Hexagonal LaAu5 from first principles

LaAu5 was modelled from PuPt5 (P6/mmm) by replacing Pt by Au, then replacing Pu by La.

Method
Our DFT code relaxed the cell in PBEsol, with our DFT code's soft PAW datasets, plane waves to 420 eV, Gaussian smearing of 0.1 eV. A copy was also relaxed with the hybrid HSE06 (our DFT code), the machine-learned potential PET-OMat-S and r2SCAN (our DFT code).

Computing times, on virtual CPUs of a shared AMD EPYC server
Method | k-points | One run
PBEsol (our DFT code) | 8×8×9 | 12 s on 1 CPU
r2SCAN (our DFT code) | 8×8×9 | 25 s on 1 CPU
SCAN+rVV10 (VASP) | 8×8×9 | not given
HSE06 (our DFT code) | 7×7×7 | 94 s on 6 CPUs
PET-OMat-S | n/a | under 1 s on 1 CPU
One run is the wall time to compute the 6-atom cell from scratch, at fixed geometry with those k-points, plus any analysis of its bands, orbitals and charges, which differs between methods.

HSE06 tends to make a metal's bands too wide and its moments too large, so a GGA is often nearer to measurement. The density of states is a broadened average over interpolated bands, and can be 20% or more from the value at the Fermi level itself.

Structure
data_LaAu5
_symmetry_space_group_name_H-M 'P6/mmm'
_symmetry_Int_Tables_number 191
_cell_length_a 5.511
_cell_length_b 5.511
_cell_length_c 4.669
_cell_angle_alpha 90
_cell_angle_beta 90
_cell_angle_gamma 120
loop_
_atom_site_label
_atom_site_fract_x
_atom_site_fract_y
_atom_site_fract_z
Au1 0 0.5 0.5
Au2 0.3333 0.6667 0
La1 0 0 0

Stability
At 0 K, PBEsol finds a vibration that is very soft or unstable.

Properties
Property | PBEsol | HSE06 | PET-OMat-S | r2SCAN
Formation energy (eV/atom) | −0.456 | −0.471 | −0.480 | −0.497
Volume per atom (Å³) | 20.47 | 21.19 | 21.51 | 21.09
Bulk modulus (GPa) | 132 | n/a | 105 | 120
Density of states at E_F (states/eV per atom) | 0.48 | 0.39 | n/a | 0.46
Shear modulus (GPa) | 35 | n/a | 20 | 28
Debye temperature from elasticity (K) | 187 | n/a | 144 | 167
Highest phonon at Γ (cm⁻¹) | 197 | n/a | 181 | 188

It has no band gap in PBEsol, and the states at the Fermi level are mainly Au d and Au p. It has none in HSE06 either. r2SCAN-L in the program VASP has no result, as it failed a test of convergence.